Crystal record: SrMg2Zn2In2 (R-3m)

The starting structure is a calculated one from the Alexandria database (agm004552195).

r2SCAN: meta-GGA DFT (our DFT code), gave the structure
PBEsol: plane-wave DFT (our DFT code), relaxed for itself
PET-MAD-S 1.6: machine-learned potential, relaxed for itself
GAM: plane-wave DFT (VASP), at the r2SCAN geometry

Computing times, on virtual CPUs of a shared AMD EPYC server
Method | k-points | One run
r2SCAN (our DFT code) | 9×9×9 | 72 s on 1 CPU
r2SCAN (VASP) | 9×9×9 | not given
PBEsol (our DFT code) | 9×9×9 | 58 s on 1 CPU
GAM (VASP) | 9×9×9 | not given
r2SCAN+D3(BJ)+SOC (our DFT code) | 9×9×9 | 79 s on 2 CPUs
HSE06 (our DFT code) | 9×9×9 | 36 s on 16 CPUs
PET-MAD-S 1.6 | n/a | under 1 s on 1 CPU
One run is the wall time to compute the 7-atom cell from scratch, at fixed geometry with those k-points, plus any analysis of its bands, orbitals and charges, which differs between methods.

GAM is a nonseparable gradient functional of the Minnesota family, made for molecules, including those with transition metals. The density of states is a broadened average over interpolated bands, and can be 20% or more from the value at the Fermi level itself.

Property | r2SCAN | PBEsol | PET-MAD-S 1.6 | GAM
Formation energy (eV/atom) | −0.271 | −0.215 | −0.288 | n/a
Volume per atom (Å³) | 24.21 | 23.59 | 24.01 | n/a
Bulk modulus (GPa) | n/a | 44 | 45 | n/a
Density of states at E_F (states/eV per atom) | 0.27 | 0.31 | n/a | 0.37
Shear modulus (GPa) | n/a | 32 | 35 | n/a
Debye temperature from elasticity (K) | n/a | 290 | 304 | n/a
Highest phonon at Γ (cm⁻¹) | n/a | 215 | 222 | n/a

It has no band gap in r2SCAN. It has none in HSE06 either.

At 0 K, PBEsol finds no imaginary vibration at the zone centre.

Trigonal, R-3m (No. 166, hexagonal axes), with a = 4.628 Å, c = 27.402 Å
Mg 6c (0, 0, 0.1361)
Zn 6c (0, 0, 0.4189)
Sr 3a (0, 0, 0)
In 6c (0, 0, 0.2489)